Crystal record: CaZrSe2 (P63/mmc)

This crystal was modelled from MgZrSe2 (P63/mmc) by replacing Mg by Ca.

Method
r2SCAN: meta-GGA DFT (VASP), gave the structure
G0W0@r2SCAN: many-body GW (VASP), at the r2SCAN geometry
PBEsol: plane-wave DFT (VASP), relaxed for itself
SevenNet-l3i5: machine-learned potential, relaxed for itself

Computing times, on virtual CPUs of a shared AMD EPYC server
Method | k-points | One run
r2SCAN (VASP) | 12×12×3 | not given
r2SCAN (GPAW) | 12×12×3 | 8.7 min on 8 CPUs
PBEsol (VASP) | 12×12×3 | not given
MS1 (VASP) | 12×12×3 | not given
HSE06 (VASP) | 7×7×2 | not given
G0W0@r2SCAN (VASP) | 4×4×1 | not given
evGW0@r2SCAN (VASP) | 4×4×1 | not given
SevenNet-l3i5 | n/a | under 1 s on 1 CPU
One run is the wall time to compute the 8-atom cell from scratch, at fixed geometry with those k-points, plus any analysis of its bands, orbitals and charges, which differs between methods.

The G0W0@r2SCAN gap is rough, as its basis and k-mesh aren't fully converged.

Structure
The crystal is hexagonal (P63/mmc). Its primitive cell in extended XYZ format, in Å:
8
Lattice="3.8139 0 0 -1.907 3.3029 0 0 0 14.4368" pbc="T T T"
Ca 0 0 0
Ca 0 0 7.218
Se 0 2.202 1.9
Se 1.907 1.101 12.537
Se 1.907 1.101 9.118
Se 0 2.202 5.319
Zr 0 0 3.609
Zr 0 0 10.828

Properties
Property | Method and value
Band gap (eV) | r2SCAN gives 0.15, G0W0@r2SCAN gives 0.42, PBEsol gives 0.00
Formation energy (eV/atom) | r2SCAN gives −1.760, PBEsol gives −1.601, SevenNet-l3i5 gives −1.488
Volume per atom (Å³) | r2SCAN gives 22.73, PBEsol gives 21.95, SevenNet-l3i5 gives 23.00
Bulk modulus (GPa) | SevenNet-l3i5 gives 75

The self-consistent evGW0@r2SCAN in the program VASP gives a band gap of 0.36 eV.

Stability
At 0 K, SevenNet-l3i5 finds no imaginary vibration in a supercell of 32 atoms.